Relaxed structures: MnCo2Ge

In MnCo2Ge, every Mn atom was replaced by Cr or Re. Each began in the structure of MnCo2Ge, and the atoms and the lattice relaxed within its symmetry.

MnCo2Ge (Fm-3m), spin-polarized, relaxed in r2SCAN-L (VASP):
{"group": "Fm-3m", "cell": {"a": 5.706}, "sites": [["Co", "8c", 0.25, 0.25, 0.25], ["Ge", "4b", 0, 0, 0.5], ["Mn", "4a", 0, 0, 0]]}

CrCo2Ge (Fm-3m), spin-polarized, relaxed in r2SCAN (VASP):
{"group": "Fm-3m", "cell": {"a": 5.688}, "sites": [["Co", "8c", 0.25, 0.25, 0.25], ["Cr", "4a", 0, 0, 0], ["Ge", "4b", 0, 0, 0.5]]}

CrCo2Ge (Fm-3m), spin-polarized, relaxed in r2SCAN-L (VASP):
{"group": "Fm-3m", "cell": {"a": 5.709}, "sites": [["Co", "8c", 0.25, 0.25, 0.25], ["Cr", "4a", 0, 0, 0], ["Ge", "4b", 0, 0, 0.5]]}

ReCo2Ge (Fm-3m), spin-polarized, unstable to distortion according to a learned potential, relaxed in PBEsol (VASP):
{"group": "Fm-3m", "cell": {"a": 5.799}, "sites": [["Co", "8c", 0.25, 0.25, 0.25], ["Ge", "4b", 0, 0, 0.5], ["Re", "4a", 0, 0, 0]]}

ReCo2Ge (Fm-3m), spin-polarized, unstable to distortion according to a learned potential, relaxed in r2SCAN-L (VASP):
{"group": "Fm-3m", "cell": {"a": 5.899}, "sites": [["Co", "8c", 0.25, 0.25, 0.25], ["Ge", "4b", 0, 0, 0.5], ["Re", "4a", 0, 0, 0]]}

ReCo2Ge (Fm-3m), held on the lattice of MnCo2Ge, spin-polarized, relaxed in r2SCAN (VASP):
{"group": "Fm-3m", "cell": {"a": 5.686}, "sites": [["Co", "8c", 0.25, 0.25, 0.25], ["Ge", "4b", 0, 0, 0.5], ["Re", "4a", 0, 0, 0]]}

ReCo2Ge (Fm-3m), held on the lattice of MnCo2Ge, spin-polarized, relaxed in PBEsol (VASP):
{"group": "Fm-3m", "cell": {"a": 5.653}, "sites": [["Co", "8c", 0.25, 0.25, 0.25], ["Ge", "4b", 0, 0, 0.5], ["Re", "4a", 0, 0, 0]]}

ReCo2Ge (Fm-3m), held on the lattice of MnCo2Ge, spin-polarized, relaxed in r2SCAN-L (VASP):
{"group": "Fm-3m", "cell": {"a": 5.706}, "sites": [["Co", "8c", 0.25, 0.25, 0.25], ["Ge", "4b", 0, 0, 0.5], ["Re", "4a", 0, 0, 0]]}
